Crystal record: CaGeTe2O8 (R-3m)

This crystal was derived from BaGeS2O8 (R-3m) by replacing Ba by Ca, then replacing S by Te.

Structure relaxed by r2SCAN in the program VASP. Relaxed separately: the machine-learned potential MACE-MPA-0.

Computing times, on virtual CPUs of a shared Intel Xeon server
Method | k-points | One run
r2SCAN (VASP) | 7×7×7 | 4.6 min on 2 CPUs
SCAN (VASP) | 7×7×7 | 13 min on 1 CPU
HSE12s (VASP) | 4×4×4 | 19 min on 16 CPUs
HSE06 (VASP) | 4×4×4 | 17 min on 16 CPUs
MACE-MPA-0 | n/a | under 1 s on 1 CPU
One run is the wall time to compute the 12-atom cell from scratch, at fixed geometry with those k-points, plus any analysis of its bands, orbitals and charges, which differs between methods.

A machine-learned potential finds that this structure, once disturbed, distorts and gains at least 218 meV per atom. The density of states is a broadened average over interpolated bands, and can be 20% or more from the value at the Fermi level itself.

The crystal is trigonal (R-3m). Its primitive cell in extended XYZ format, in Å:
12
Lattice="-2.9364 5.086 0 2.9364 5.086 0 -2.9364 -1.6953 -5.6751" pbc="T T T"
O 0 3.391 -3.574
O -2.936 5.086 -2.101
O -1.274 7.517 -1.562
O -1.663 0.96 -4.113
O 0 5.31 -1.562
O -2.936 3.166 -4.113
O -1.663 2.431 -1.562
O -1.274 6.046 -4.113
Te 0 3.391 -1.775
Te -2.936 5.086 -3.9
Ge -2.936 1.695 -2.838
Ca 0 0 0

Property | r2SCAN | MACE-MPA-0
Formation energy (eV/atom) | −1.291 | −1.367
Volume per atom (Å³) | 14.13 | 15.14
Density of states within 0.4 eV of E_F (states/eV per atom) | 0.22 | n/a

It has no band gap in r2SCAN.

At 0 K, MACE-MPA-0 finds it unstable against strain.